Cr2VNb2N5 (P-1)

This crystal was derived from Cr2VNb2N5 (C2/m; itself made from NbN by substitution) by rearranging the V and Nb atoms into a pattern of space group P-1.

r2SCAN: meta-GGA DFT (our DFT code), gave the structure
HSE06: hybrid DFT (our DFT code), at the r2SCAN geometry

Computing times, on virtual CPUs of a shared AMD EPYC server
Method | k-points | One run
r2SCAN (our DFT code) | 7×6×5 | 3.3 min on 6 CPUs
r2SCAN (VASP) | 7×6×5 | not given
HISS (our DFT code) | 4×4×3 | 4.4 min on 4 CPUs
HSE06 (our DFT code) | 7×6×5 | 3.8 min on 16 CPUs
PBEsol+DMFT (w2dynamics) | 8×6×6 | not given
One run is the wall time to compute the 20-atom cell from scratch, at fixed geometry with those k-points, plus any analysis of its bands, orbitals and charges, which differs between methods. DMFT's k-points and times are for primitive cells, which can have fewer atoms, and one run covers its bands and all the iterations of its loop.

A machine-learned potential finds that this structure, once disturbed, distorts and gains at least 14 meV per atom. r2SCAN tends to overstate a metal's moments. HSE06 tends to make a metal's bands too wide and its moments too large, so a GGA is often nearer to measurement. Bulk Cr2VNb2N5 (P-1 order) was computed with parallel spins. At its relaxed geometry under PBEsol, the lower of two antiparallel starts ends about 50 meV per magnetic atom higher, and no other order was tried. That test may not hold for r2SCAN, which finds much larger moments.

data_Cr2VNb2N5
_symmetry_space_group_name_H-M 'P-1'
_symmetry_Int_Tables_number 2
_cell_length_a 5.224
_cell_length_b 6.047
_cell_length_c 6.834
_cell_angle_alpha 104.07
_cell_angle_beta 97.12
_cell_angle_gamma 106.76
loop_
_atom_site_label
_atom_site_fract_x
_atom_site_fract_y
_atom_site_fract_z
N1 0.5894 0.2045 0.1859
N2 0.5888 0.6936 0.1884
N3 0 0 0
N4 0 0.5 0
N5 0.1919 0.8974 0.374
N6 0.1968 0.4014 0.3914
Nb1 0.5166 0.2472 0.4981
Cr1 0.2966 0.8464 0.092
Cr2 0.2992 0.3509 0.0964
V1 0.0979 0.4368 0.6943
Nb2 0.8905 0.0583 0.3082

At 0 K, the machine-learned potential MACE-MPA-0 finds no imaginary vibration in a supercell of 40 atoms. In r2SCAN another ordering, of space group P-1, lies 12 meV/atom lower.

Method | Formation energy (eV/atom) | Spin moment per atom (μB) | Volume per atom (Å³)
r2SCAN | −1.005 | 0.70 | 9.80
HSE06 | n/a | 0.70 | n/a

It has no band gap in r2SCAN, and the states at the Fermi level are mainly Nb d and V d. It has none in HSE06 either. Dynamical mean-field theory (PBEsol+DMFT in w2dynamics; U = 5.7 eV and J = 0.7 eV on Cr d; U = 3.1 eV and J = 0.48 eV on Nb d; U = 5.8 eV and J = 0.64 eV on V d; a static U of 6 eV on N p) describes the paramagnet at 600 K. Such results depend on U and J, and some true Mott insulators stay metals. The paramagnet is a bad metal, in which d electrons of Cr scatter too strongly to form quasiparticles, so it has no mass enhancement. It has unscreened d moments of up to 2.7 μB.